ScInAlN3 (P-3m1)

The starting structure is that of ScN (Fm-3m), with 1/3 of the Sc replaced by Al and 1/3 of the Sc replaced by In in one ordered arrangement.

Structure relaxed by PBE in the program VASP. Also run on that structure: the hybrid HSE06 (VASP) and r2SCAN (VASP). Relaxed separately: the machine-learned potential PET-OMAD-S.

Computing times, on virtual CPUs of a shared server
Method | k-points | One run
PBE (VASP) | 9×9×2 | 1.9 min on 1 CPU
r2SCAN (VASP) | 9×9×2 | 6.5 min on 1 CPU
HSE06 (VASP) | 5×5×1 | 9.1 min on 2 CPUs
PET-OMAD-S | n/a | under 1 s on 1 CPU
One run is the wall time to compute the 12-atom cell from scratch, at fixed geometry with those k-points, plus any analysis of its bands, orbitals and charges, which differs between methods.

The HSE06 k-mesh misses a band edge, which was reached by a step of 0.26 eV along the PBE bands.

The crystal is trigonal (P-3m1). Its primitive cell in extended XYZ format, in Å:
12
Lattice="1.5705 -2.7203 0 1.5705 2.7203 0 0 0 15.4438" pbc="T T T"
N 0 0 0
N 1.571 0.907 12.814
N 1.571 -0.907 10.579
N 0 0 7.722
N 1.571 0.907 4.864
N 1.571 -0.907 2.63
Al 0 0 11.684
Al 0 0 3.76
Sc 1.571 0.907 1.317
Sc 1.571 -0.907 14.127
In 1.571 0.907 9.123
In 1.571 -0.907 6.321

Sc has 6 N at 2.24 Å; Al has 6 N at 2.12 to 2.14 Å; In has 6 N at 2.29 to 2.33 Å.

Property | Method and value
Band gap (eV) | PBE gives 0.99, HSE06 gives 2.13, r2SCAN gives 1.41
Formation energy (eV/atom) | PBE gives −0.844, PET-OMAD-S gives −1.018
Volume per atom (Å³) | PBE gives 11.00, PET-OMAD-S gives 10.65
Mean static permittivity | PBE gives 37.2
Bulk modulus (GPa) | PBE gives 198, PET-OMAD-S gives 201
Harmonic-mean electron mass (m_e) | PBE gives 0.401
Harmonic-mean hole mass (m_e) | PBE gives 0.67

In PBE the gap is indirect; the valence edge is mainly N p; the conduction edge is mainly Sc d.

At 0 K, PBE finds no imaginary vibration at the zone centre.